Relaxed structures: CsAg3F6

One point defect at a time was put into CsAg3F6: F vacancy (site 5 of 6); Ag vacancy (site 2 of 3); Ag interstitial. The perfect cell has 30 atoms. Its lattice was held, and the atoms relaxed.

CsAg3F6 (P1), relaxed in r2SCAN:
30
Lattice="3.1839 1.9746 5.0852 6.1708 3.3575 -5.1571 -8.8731 5.4536 -0.0195" pbc="T T T"
F 1.8 6.111 -5.075
Ag 3.247 5.289 -3.828
Ag 0.067 6.745 -3.078
F -1.319 4.514 -2.555
F 4.757 4.473 -2.572
F -2.149 7.403 -2.582
F 1.614 5.012 -2.541
Ag 6.3 3.564 -1.263
Ag 0.224 3.604 -1.246
Cs 0.013 0.011 0.008
F -1.442 2.548 0.006
Cs -2.784 5.424 -0.029
Cs 3.292 5.383 -0.047
F 1.837 7.921 -0.048
F -4.239 7.961 -0.031
F -1.092 8.126 0.027
F 1.705 2.713 0.064
F 6.213 5.028 0.284
F -5.939 5.109 0.319
F 0.137 5.068 0.301
Ag 3.152 1.891 1.311
Ag 0.355 7.305 1.274
Ag -2.825 8.76 2.024
Ag -0.028 3.347 2.061
F 3.832 3.965 2.54
F -4.211 6.529 2.548
F 1.519 1.614 2.599
F -2.244 4.005 2.558
F -1.278 7.027 2.562
Ag -2.668 5.619 3.857

CsAg3F6 (P1), relaxed in PBEsol:
30
Lattice="3.1975 2.0289 5.1207 6.1708 3.3788 -5.1491 -8.807 5.3924 -0.0027" pbc="T T T"
Cs -2.633 8.768 -5.148
F 1.83 6.104 -5.046
Ag 3.275 5.297 -3.799
Ag 0.072 6.679 -3.114
F -2.036 7.437 -2.551
F -1.277 4.497 -2.527
F 4.782 4.502 -2.536
F 1.654 5.069 -2.503
Ag 0.259 3.61 -1.221
Ag 6.317 3.615 -1.23
F -1.424 2.514 0.022
Cs -2.746 5.394 -0.007
Cs 3.313 5.399 -0.016
F -4.172 7.911 0.01
F 1.886 7.916 0.002
F 1.718 2.73 0.095
F -1.031 8.128 0.084
F -5.911 5.048 0.334
F 0.147 5.053 0.325
F 6.205 5.058 0.317
Ag 3.162 1.923 1.342
Ag 0.414 7.321 1.331
Ag -0.04 3.306 2.026
Ag -2.789 8.703 2.015
F 1.541 1.695 2.638
F -2.148 4.063 2.59
F 3.91 4.068 2.581
F -4.137 6.521 2.602
F -1.207 7.093 2.626
Ag -2.602 5.634 3.908

A neutral F vacancy (site 5 of 6) in CsAg3F6 (P1), 30-atom cell, relaxed in r2SCAN:
29
Lattice="3.1839 1.9746 5.0852 6.1708 3.3575 -5.1571 -8.8731 5.4536 -0.0195" pbc="T T T"
F 1.681 6.188 -4.838
Ag 3.312 5.264 -3.803
Ag 0.132 6.482 -2.949
F 5.027 4.589 -2.646
F -1.904 7.485 -2.647
F 1.687 4.538 -2.526
Ag 0.191 3.475 -1.305
Ag 6.425 3.627 -1.338
F -1.452 2.645 -0.113
Cs 3.308 5.285 -0.071
Cs -2.82 5.48 -0.07
Cs 0.016 0.015 0.012
F 0.15 5.209 -0.039
F 1.858 7.931 -0.044
F -4.15 8.098 -0.04
F -1.045 8.193 -0.035
F 6.326 5.132 0.183
F -5.939 5.346 0.334
F 1.393 2.654 0.683
Ag 0.331 7.315 1.205
Ag -5.738 7.215 1.453
Ag -2.893 8.732 1.867
Ag -0.166 3.742 1.955
F 1.739 6.401 2.414
F -1.284 7 2.496
F 3.54 3.656 2.589
F -2.31 3.973 2.631
F -4.129 6.465 2.589
Ag -2.655 5.679 3.956

A neutral F vacancy (site 5 of 6) in CsAg3F6 (P1), 30-atom cell, relaxed in PBEsol:
29
Lattice="3.1975 2.0289 5.1207 6.1708 3.3788 -5.1491 -8.807 5.3924 -0.0027" pbc="T T T"
F 1.727 6.247 -4.77
Ag 3.317 5.258 -3.798
Ag 0.121 6.415 -2.929
F 5.003 4.582 -2.643
F -1.798 7.527 -2.646
F 1.726 4.652 -2.494
Ag 0.22 3.469 -1.286
Ag 6.425 3.663 -1.32
F -1.478 2.578 -0.111
F 0.156 5.169 0.024
Cs 3.321 5.301 -0.024
Cs -2.772 5.476 -0.038
F 1.938 7.934 0.021
F -4.104 8.061 -0.037
F -0.957 8.181 -0.016
F 6.304 5.138 0.212
F -5.899 5.346 0.332
F 1.405 2.653 0.743
Ag 0.395 7.323 1.25
Ag -5.635 7.191 1.494
Ag -0.226 3.583 1.883
Ag -2.838 8.68 1.85
F 1.792 6.448 2.487
F 3.637 3.725 2.628
F -4.039 6.442 2.64
F -1.215 7.116 2.559
F -2.134 4.095 2.745
Ag -2.578 5.743 4.045
Cs -5.606 7.418 5.107

A neutral Ag vacancy (site 2 of 3) in CsAg3F6 (P1), 30-atom cell, relaxed in r2SCAN:
29
Lattice="3.1839 1.9746 5.0852 6.1708 3.3575 -5.1571 -8.8731 5.4536 -0.0195" pbc="T T T"
F 1.783 6.132 -4.913
Ag 3.308 5.305 -3.8
Ag 0.149 6.768 -2.938
F 4.72 4.391 -2.596
F -1.267 4.566 -2.598
F 1.778 4.688 -2.585
F -2.281 7.32 -2.531
Ag -2.557 9.01 -1.311
Ag 0.251 3.643 -1.236
F 0.222 5.445 -0.207
Cs 0.016 0.096 0.034
Cs -2.75 5.418 -0.002
Cs 3.318 5.415 -0.027
F -4.26 8.061 0.013
F -1.423 2.689 0.099
F 1.745 2.716 0.087
F -5.837 5.182 0.148
F 1.901 8.082 0.059
F -1.113 8.152 0.108
F 6.267 5.046 0.207
Ag 3.158 1.893 1.296
Ag 0.365 7.302 1.292
Ag -2.811 8.823 2.031
F -4.218 6.642 2.493
F 1.767 1.116 2.55
F -1.289 6.793 2.553
F 3.778 3.934 2.661
F -2.937 3.989 2.667
Ag -2.734 5.618 3.877

A neutral Ag vacancy (site 2 of 3) in CsAg3F6 (P1), 30-atom cell, relaxed in PBEsol:
29
Lattice="3.1975 2.0289 5.1207 6.1708 3.3788 -5.1491 -8.807 5.3924 -0.0027" pbc="T T T"
F 1.832 6.117 -4.959
Ag 3.333 5.339 -3.784
Ag 0.138 6.702 -3.021
F 4.741 4.436 -2.562
F -1.247 4.522 -2.569
F 1.76 4.829 -2.566
F -2.138 7.344 -2.496
Ag 6.332 3.617 -1.264
Ag 0.29 3.65 -1.207
F 0.223 5.383 -0.111
Cs 0.016 0.1 0.045
Cs -2.709 5.394 0.023
Cs 3.333 5.432 -0.006
F -4.198 8.007 0.047
F -1.395 2.656 0.099
F 1.753 2.741 0.126
F 1.911 8.043 0.097
F -5.821 5.077 0.209
F 6.253 5.088 0.24
F -1.057 8.161 0.172
Ag 3.167 1.917 1.331
Ag 0.415 7.314 1.347
Ag -2.774 8.752 2.006
F 1.779 1.199 2.606
F -4.137 6.618 2.559
F -1.21 6.886 2.605
F -2.787 4.008 2.68
F 3.878 4.036 2.708
Ag -2.666 5.61 3.921

A neutral Ag interstitial in CsAg3F6 (P1), 30-atom cell, spin-polarized, relaxed in r2SCAN:
31
Lattice="3.1839 1.9746 5.0852 6.1708 3.3575 -5.1571 -8.8731 5.4536 -0.0195" pbc="T T T"
Ag 3.362 5.242 -3.922
Ag -0.47 5.998 -3.032
F 1.254 4.551 -2.884
F 4.676 4.29 -2.528
F -2.15 7.294 -2.484
Ag 0.973 8.01 -2.13
Ag 6.347 3.647 -1.301
Ag 0.163 3.661 -1.27
F 2.232 2.433 -0.518
F 0.143 5.653 -0.546
Cs 3.211 5.267 -0.179
F 1.836 7.898 -0.091
F -0.972 8.369 -0.058
F 6.372 5.424 0.003
Cs -2.821 5.462 0.02
Cs 0.183 0.156 0.163
F -3.898 8.238 0.323
F -0.726 3.043 0.53
F -5.71 4.842 0.896
Ag 0.037 7.124 1.232
Ag 3.261 1.976 1.28
Ag 5.872 3.757 2.377
F 1.538 1.58 2.464
F -2.8 3.684 2.468
F 1.054 5.768 2.45
Ag 0.087 3.521 2.724
F 3.317 3.879 2.707
F -4.166 6.768 2.741
F -1.458 7.455 2.732
Ag -2.503 5.695 3.833
F -0.791 4.62 4.706

A neutral Ag interstitial in CsAg3F6 (P1), 30-atom cell, spin-polarized, relaxed in PBEsol (doubtful):
31
Lattice="3.1975 2.0289 5.1207 6.1708 3.3788 -5.1491 -8.807 5.3924 -0.0027" pbc="T T T"
Ag 3.367 5.291 -3.897
Ag -0.56 6.027 -3
F 1.209 4.659 -2.934
F 4.817 4.539 -2.468
F -2.158 7.334 -2.403
Ag 1.03 7.955 -2.116
Ag 0.177 3.692 -1.336
Ag 6.421 3.764 -1.207
F 2.342 2.423 -0.554
F 0.202 5.597 -0.466
Cs 3.242 5.28 -0.139
F 1.988 7.937 -0.125
Cs -2.787 5.428 0.011
F -0.822 8.361 0.006
F 6.437 5.514 0.089
Cs 0.196 0.174 0.211
F -0.724 3.017 0.425
F -3.755 8.227 0.403
F -5.655 4.863 0.945
Ag 3.284 2.035 1.331
Ag 0.117 7.026 1.266
F 0.992 5.552 2.448
F 1.571 1.618 2.517
F -2.737 3.717 2.465
Ag 5.845 3.683 2.472
Ag -0.121 3.473 2.712
F 3.456 3.956 2.693
F -4.098 6.727 2.844
F -1.391 7.413 2.834
Ag -2.473 5.732 3.888
F -0.822 4.654 4.729
